Relaxed structures: Mg2Al2Se5

In Mg2Al2Se5, every Mg atom was replaced by Ca, Zn or Cd. Each began in the structure of Mg2Al2Se5, and the atoms and the lattice relaxed within its symmetry.

Mg2Al2Se5 (P-3m1), relaxed in rVV10 (VASP):
{"group": "P-3m1", "cell": {"a": 3.936, "c": 16.141}, "sites": [["Al", "2d", "1/3", "2/3", 0.6682], ["Mg", "2d", "1/3", "2/3", 0.1001], ["Se", "1a", 0, 0, 0], ["Se", "2d", "1/3", "2/3", 0.3987], ["Se", "2d", "1/3", "2/3", 0.8123]]}

Mg2Al2Se5 (P-3m1), relaxed in PBEsol+D3(BJ) (our DFT code):
{"group": "P-3m1", "cell": {"a": 3.822, "c": 15.663}, "sites": [["Al", "2d", "1/3", "2/3", 0.6652], ["Mg", "2d", "1/3", "2/3", 0.0999], ["Se", "1a", 0, 0, 0], ["Se", "2d", "1/3", "2/3", 0.4036], ["Se", "2d", "1/3", "2/3", 0.8108]]}

Ca2Al2Se5 (P-3m1), relaxed in rVV10 (VASP):
{"group": "P-3m1", "cell": {"a": 4.066, "c": 16.764}, "sites": [["Al", "2d", "1/3", "2/3", 0.657], ["Ca", "2d", "1/3", "2/3", 0.1059], ["Se", "1a", 0, 0, 0], ["Se", "2d", "1/3", "2/3", 0.4042], ["Se", "2d", "1/3", "2/3", 0.795]]}

Ca2Al2Se5 (P-3m1), relaxed in PBEsol+D3(BJ) (our DFT code):
{"group": "P-3m1", "cell": {"a": 3.941, "c": 16.27}, "sites": [["Al", "2d", "1/3", "2/3", 0.6536], ["Ca", "2d", "1/3", "2/3", 0.1063], ["Se", "1a", 0, 0, 0], ["Se", "2d", "1/3", "2/3", 0.4089], ["Se", "2d", "1/3", "2/3", 0.7932]]}

Zn2Al2Se5 (P-3m1), unstable to distortion according to a learned potential, relaxed in rVV10 (VASP):
{"group": "P-3m1", "cell": {"a": 3.903, "c": 15.997}, "sites": [["Al", "2d", "1/3", "2/3", 0.6703], ["Se", "1a", 0, 0, 0], ["Se", "2d", "1/3", "2/3", 0.3981], ["Se", "2d", "1/3", "2/3", 0.8166], ["Zn", "2d", "1/3", "2/3", 0.0996]]}

Zn2Al2Se5 (P-3m1), unstable to distortion according to a learned potential, relaxed in r2SCAN+D3(BJ) (our DFT code):
{"group": "P-3m1", "cell": {"a": 3.814, "c": 15.817}, "sites": [["Al", "2d", "1/3", "2/3", 0.6737], ["Se", "1a", 0, 0, 0], ["Se", "2d", "1/3", "2/3", 0.3942], ["Se", "2d", "1/3", "2/3", 0.8188], ["Zn", "2d", "1/3", "2/3", 0.0976]]}

Zn2Al2Se5 (P-3m1), unstable to distortion according to a learned potential, relaxed in PBEsol+D3(BJ) (our DFT code):
{"group": "P-3m1", "cell": {"a": 3.766, "c": 15.447}, "sites": [["Al", "2d", "1/3", "2/3", 0.6694], ["Se", "1a", 0, 0, 0], ["Se", "2d", "1/3", "2/3", 0.4023], ["Se", "2d", "1/3", "2/3", 0.818], ["Zn", "2d", "1/3", "2/3", 0.0984]]}

Cd2Al2Se5 (P-3m1), relaxed in rVV10 (VASP):
{"group": "P-3m1", "cell": {"a": 4.023, "c": 16.432}, "sites": [["Al", "2d", "1/3", "2/3", 0.6609], ["Cd", "2d", "1/3", "2/3", 0.1039], ["Se", "1a", 0, 0, 0], ["Se", "2d", "1/3", "2/3", 0.4023], ["Se", "2d", "1/3", "2/3", 0.8028]]}

Cd2Al2Se5 (P-3m1), relaxed in r2SCAN+D3(BJ) (our DFT code):
{"group": "P-3m1", "cell": {"a": 3.937, "c": 16.266}, "sites": [["Al", "2d", "1/3", "2/3", 0.6641], ["Cd", "2d", "1/3", "2/3", 0.1023], ["Se", "1a", 0, 0, 0], ["Se", "2d", "1/3", "2/3", 0.3983], ["Se", "2d", "1/3", "2/3", 0.8047]]}

Cd2Al2Se5 (P-3m1), relaxed in PBEsol+D3(BJ) (our DFT code):
{"group": "P-3m1", "cell": {"a": 3.89, "c": 15.86}, "sites": [["Al", "2d", "1/3", "2/3", 0.6594], ["Cd", "2d", "1/3", "2/3", 0.1031], ["Se", "1a", 0, 0, 0], ["Se", "2d", "1/3", "2/3", 0.4062], ["Se", "2d", "1/3", "2/3", 0.8036]]}

Cd2Al2Se5 (P-3m1), relaxed in LDA (CP2K):
{"group": "P-3m1", "cell": {"a": 3.914, "c": 16.017}, "sites": [["Al", "2d", "1/3", "2/3", 0.663], ["Cd", "2d", "1/3", "2/3", 0.1026], ["Se", "1a", 0, 0, 0], ["Se", "2d", "1/3", "2/3", 0.4017], ["Se", "2d", "1/3", "2/3", 0.8058]]}

Cd2Al2Se5 (P-3m1), held on the lattice of Mg2Al2Se5, relaxed in HSE06+D3 (VASP):
{"group": "P-3m1", "cell": {"a": 3.861, "c": 16.142}, "sites": [["Al", "2d", "1/3", "2/3", 0.6607], ["Cd", "2d", "1/3", "2/3", 0.1038], ["Se", "1a", 0, 0, 0], ["Se", "2d", "1/3", "2/3", 0.4033], ["Se", "2d", "1/3", "2/3", 0.8014]]}

Cd2Al2Se5 (P-3m1), held on the lattice of Mg2Al2Se5, relaxed in rVV10 (VASP):
{"group": "P-3m1", "cell": {"a": 3.936, "c": 16.141}, "sites": [["Al", "2d", "1/3", "2/3", 0.6561], ["Cd", "2d", "1/3", "2/3", 0.1053], ["Se", "1a", 0, 0, 0], ["Se", "2d", "1/3", "2/3", 0.4089], ["Se", "2d", "1/3", "2/3", 0.7991]]}

Cd2Al2Se5 (P-3m1), held on the lattice of Mg2Al2Se5, relaxed in r2SCAN+D3(BJ) (our DFT code):
{"group": "P-3m1", "cell": {"a": 3.864, "c": 16.008}, "sites": [["Al", "2d", "1/3", "2/3", 0.659], ["Cd", "2d", "1/3", "2/3", 0.1038], ["Se", "1a", 0, 0, 0], ["Se", "2d", "1/3", "2/3", 0.4052], ["Se", "2d", "1/3", "2/3", 0.8008]]}

Cd2Al2Se5 (P-3m1), held on the lattice of Mg2Al2Se5, relaxed in PBEsol+D3(BJ) (our DFT code):
{"group": "P-3m1", "cell": {"a": 3.822, "c": 15.664}, "sites": [["Al", "2d", "1/3", "2/3", 0.6559], ["Cd", "2d", "1/3", "2/3", 0.1042], ["Se", "1a", 0, 0, 0], ["Se", "2d", "1/3", "2/3", 0.4113], ["Se", "2d", "1/3", "2/3", 0.8007]]}
